Monoclinic Hg2Zn3Te5 from first principles

The starting structure is that of ZnTe (F-43m), with 2/5 of the Zn replaced by Hg in one ordered arrangement.

We optimised the atoms and lattice with plane-wave HSE06 in our DFT code, keeping the symmetry. We then ran r2SCAN+rVV10+SOC (our DFT code) on the result. For comparison we relaxed it with r2SCAN (our DFT code).

Computing times, on virtual CPUs of a shared AMD EPYC server
Method | k-points | One run
HSE06 (our DFT code) | 6×6×6 | 85 s on 12 CPUs
r2SCAN (our DFT code) | 6×6×6 | 2.4 min on 2 CPUs
r2SCAN+rVV10+SOC (our DFT code) | 6×6×6 | 2 min on 6 CPUs
HSEsol (VASP) | 3×3×3 | not given
One run is the wall time to compute the 10-atom cell from scratch, at fixed geometry with those k-points, plus any analysis of its bands, orbitals and charges, which differs between methods.

The crystal is monoclinic (Cm). Its primitive cell in JSON:
{"lattice_angstrom": [[0.0, -4.4572, 0.0], [-7.3907, 2.2286, -0.0059], [-2.0232, 2.2286, -9.5213]], "species": ["Zn", "Zn", "Zn", "Te", "Te", "Te", "Te", "Te", "Hg", "Hg"], "fractional": [[0.1997, 0.0993, 0.3001], [0.8015, 0.9077, 0.6953], [0.6003, 0.295, 0.9056], [0.7918, 0.1388, 0.4447], [0.6129, 0.5551, 0.6707], [0.3995, 0.9658, 0.8331], [0.1916, 0.3326, 0.0506], [0.0056, 0.7589, 0.2524], [0.0015, 0.495, 0.5081], [0.3956, 0.7018, 0.0894]]}

Zn has 4 Te at 2.65 to 2.68 Å; Hg has 4 Te at 2.82 to 2.83 Å.

At 0 K, PBEsol in our DFT code finds no imaginary vibration at the zone centre.

Property | Method and value
Band gap (eV) | HSE06 gives 1.09, r2SCAN gives 0.69, r2SCAN+rVV10+SOC gives 0.42
Formation energy (eV/atom) | HSE06 gives −0.475, r2SCAN gives −0.409
Volume per atom (Å³) | HSE06 gives 31.36, r2SCAN gives 31.10
Harmonic-mean electron mass (m_e) | r2SCAN gives 0.061
Harmonic-mean hole mass (m_e) | r2SCAN gives 0.15

In HSE06 the gap is direct.